Crystal record: Fe3Ni3Cd2C2 (P4mm)

Fe3Ni3Cd2C2 was derived from Co3Ni3Cd2C2 (Pmmm; itself made from MgCNi3 by substitution) by rearranging the Co and Ni atoms into a pattern of space group P4mm, then replacing Co by Fe.

Method
We optimised the atoms and lattice with plane-wave PBE in VASP, keeping the symmetry. We then ran r2SCAN (VASP) on the result. For comparison we relaxed it with the machine-learned potential PET-OMat-S.

Computing times, on virtual CPUs of a shared server
Method | k-points | One run
PBE (VASP) | 8×8×4 | 4.1 min on 4 CPUs
r2SCAN (VASP) | 8×8×4 | 6.1 min on 8 CPUs
PET-OMat-S | n/a | under 1 s on 1 CPU
One run is the wall time to compute the 10-atom cell from scratch, at fixed geometry with those k-points, plus any analysis of its bands, orbitals and charges, which differs between methods.

The density of states is a broadened average over interpolated bands, and can be 20% or more from the value at the Fermi level itself. The formation energy's elemental references include diamond-cubic C. The spins were started parallel, and another order may lie lower.

Structure
The crystal is tetragonal (P4mm). Its primitive cell in POSCAR format:
Fe3Ni3Cd2C2
1.0
0 -2.7485 2.7485
0 2.7485 2.7485
-7.735 0 0
C Fe Ni Cd
2 3 3 2
Direct
0.5 0.5 0.2486
0.5 0.5 0.748
0.5 0 0.2581
0.5 0.5 0.5016
0 0.5 0.2581
0.5 0 0.7499
0.5 0.5 0.9966
0 0.5 0.7499
0 0 0.9991
0 0 0.508

Stability
At 0 K, PET-OMat-S finds no imaginary vibration in a supercell of 40 atoms. In PBE it is unstable against its elements.

Properties
Property | PBE | PET-OMat-S | r2SCAN
Formation energy (eV/atom) | 0.066 | 0.065 | n/a
Spin moment per atom (μB) | 0.52 | n/a | 0.74
Volume per atom (Å³) | 11.69 | 11.53 | n/a
Bulk modulus (GPa) | n/a | 169 | n/a
Density of states at E_F (states/eV per atom) | 0.94 | n/a | 0.72

It has no band gap in PBE, and the states at the Fermi level are mainly Fe d and Ni d. In Quantum ESPRESSO, PBE gives a spin moment per atom of 0.58 μB.